Relaxed structures: NiPt

In NiPt at 1.5 GPa, every Pt atom was replaced by Ru, Pd or Ir. Each began in the structure of NiPt, and the atoms and the lattice relaxed at 1.5 GPa within its symmetry.

NiRu (Pm-3m), at 1.5 GPa, relaxed in PBEsol (VASP):
{"group": "Pm-3m", "cell": {"a": 2.873}, "sites": [["Ni", "1a", 0, 0, 0], ["Ru", "1b", 0.5, 0.5, 0.5]]}

NiPd (Pm-3m), at 1.5 GPa, spin-polarized, relaxed in PBEsol (VASP):
{"group": "Pm-3m", "cell": {"a": 2.926}, "sites": [["Ni", "1a", 0, 0, 0], ["Pd", "1b", 0.5, 0.5, 0.5]]}

NiIr (Pm-3m), at 1.5 GPa, relaxed in PBEsol (VASP):
{"group": "Pm-3m", "cell": {"a": 2.897}, "sites": [["Ir", "1b", 0.5, 0.5, 0.5], ["Ni", "1a", 0, 0, 0]]}
